Relaxed structures: CdSe

Films of CdSe with (110) faces were cut to different thicknesses. Each has the bulk's composition, and bare surfaces. The in-plane lattice was held at the bulk's, and all atoms relaxed.

The (110) surface of CdSe (F-43m), 4.3 Å film, relaxed in PBEsol (GPAW):
4
Lattice="6.0733 0 0 0 4.2945 0 0 0 15.1531" pbc="T T F"
Se 1.743 0 6.279
Cd 2.812 2.147 7.243
Cd 5.849 0 7.91
Se 4.78 2.147 8.874

The (110) surface of CdSe (F-43m), 6.5 Å film, relaxed in PBEsol (GPAW):
6
Lattice="6.0733 0 0 0 4.2945 0 0 0 17.3062" pbc="T T F"
Se 1.526 0 6.336
Cd 2.795 2.147 6.948
Cd 0.264 0 8.653
Se 4.758 2.147 8.653
Cd 2.795 2.147 10.358
Se 1.526 0 10.97

The (110) surface of CdSe (F-43m), 10.8 Å film, relaxed in PBEsol (GPAW):
10
Lattice="6.0733 0 0 0 4.2945 0 0 0 21.6125" pbc="T T F"
Se 1.489 0 6.323
Cd 2.704 2.147 7.03
Cd 0.147 0 8.565
Se 4.685 2.147 8.681
Se 1.59 0 10.806
Cd 3.135 2.147 10.806
Se 4.685 2.147 12.931
Cd 0.147 0 13.048
Cd 2.704 2.147 14.582
Se 1.489 0 15.289
